Crystal record: La2InTe (Imma)

This crystal was modelled from La2InTe (Cmcm) by relaxing it anew from a structure of space group R-3m, then rearranging the In and Te atoms into a pattern of space group C2/c.

Method
We optimised the atoms and lattice with plane-wave PBEsol in VASP, keeping the symmetry. We then ran r2SCAN (VASP) on the result. For comparison we relaxed it with the machine-learned potential MACE-MPA-0.

Computing times, on virtual CPUs of a shared AMD EPYC server
Method | k-points | One run
PBEsol (VASP) | 5×5×5 | 4.1 min on 16 CPUs
r2SCAN (VASP) | 5×5×5 | 37 min on 12 CPUs
MACE-MPA-0 | n/a | under 1 s on 1 CPU
One run is the wall time to compute the 16-atom cell from scratch, at fixed geometry with those k-points, plus any analysis of its bands, orbitals and charges, which differs between methods.

The density of states is a broadened average over interpolated bands, and can be 20% or more from the value at the Fermi level itself.

Structure
{"space_group": "Imma (No. 74)", "abc_angstrom": [8.931, 12.869, 9.278], "angles": [90, 90, 90], "sites": [["In", "4a", 0, 0, 0], ["In", "4c", 0.25, 0.25, 0.25], ["Te", "4d", 0.25, 0.25, 0.75], ["Te", "4b", 0, 0, 0.5], ["La", "4e", 0, 0.25, 0.5029], ["La", "8g", 0.25, 0.0018, 0.75], ["La", "4e", 0, 0.75, 0.0071]]}

Properties
Method | Formation energy (eV/atom) | Volume per atom (Å³) | Bulk modulus (GPa) | Density of states within 0.4 eV of E_F (states/eV per atom)
PBEsol | −0.948 | 33.32 | n/a | 0.78
MACE-MPA-0 | −0.972 | 35.15 | 40 | n/a
r2SCAN | n/a | n/a | n/a | 0.68

It has no band gap in PBEsol, and the states at the Fermi level are mainly La d and In p. PBEsol in the program GPAW has no result, as it didn't converge within the allowed steps.

Stability
At 0 K, MACE-MPA-0 finds no imaginary vibration at the zone centre. In PBEsol another ordering, of space group P2/m, lies 12 meV/atom lower.